Trigonal CoOsF6 from first principles

The starting structure is a calculated one, made by putting other elements into a structure from the Materials Project or the Crystallography Open Database and relaxing it with the learned potential PET-OMat.

Structure relaxed by r2SCAN in our DFT code. Also run on that structure: the hybrid HSE06 (VASP). Relaxed separately: PBEsol (our DFT code).

Computing times, on virtual CPUs of a shared AMD EPYC server
Method | k-points | One run
r2SCAN (our DFT code) | 6×6×6 | 55 s on 1 CPU
r2SCAN (VASP) | 6×6×6 | not given
PBEsol (our DFT code) | 6×6×6 | 31 s on 1 CPU
r2SCAN+rVV10 (our DFT code) | 6×6×6 | 34 s on 1 CPU
HSE06 (VASP) | 3×3×3 | not given
One run is the wall time to compute the 8-atom cell from scratch, at fixed geometry with those k-points, plus any analysis of its bands, orbitals and charges, which differs between methods.

Spin-orbit coupling is left out of the properties listed below, though the crystal holds Os. Bulk CoOsF6 was computed with parallel spins. At its relaxed geometry under PBEsol, the lower of two antiparallel starts ends about 25 meV per magnetic atom higher, and no other order was tried. A review of the runs doubts the band gap and formation energy from r2SCAN (our DFT code) and r2SCAN+rVV10 (our DFT code), as the run may have ended in a false, metastable or unconverged electronic or spin state.

The crystal is trigonal, R-3 (No. 148, hexagonal axes), with a = 5.045 Å, c = 13.753 Å. Its sites are F 18f (0.0081, 0.3639, 0.2491); Co 3a (0, 0, 0); Os 3b (0, 0, 1/2). Co has 6 F at 2.02 Å; Os has 6 F at 1.95 Å.

Property | r2SCAN | HSE06 | PBEsol
Band gap (eV) | 0.00 | 1.93 | 0.00
Formation energy (eV/atom) | −1.984 | n/a | −1.618
Spin moment per atom (μB) | 0.62 | 0.38 | 0.62
Volume per atom (Å³) | 12.63 | n/a | 13.25
Bulk modulus (GPa) | n/a | n/a | 17
Shear modulus (GPa) | n/a | n/a | 22

It has no band gap in r2SCAN. The hybrid HISS in our DFT code has no result, as its electronic state failed the program's own checks. The hybrid HSE06 in our DFT code has no result, as its electronic state failed the program's own checks.

At 0 K, PBEsol finds no imaginary vibration at the zone centre, though the machine-learned potential CHGNet 0.3.0 finds it unstable, with imaginary vibration at the zone centre (down to 62i cm⁻¹).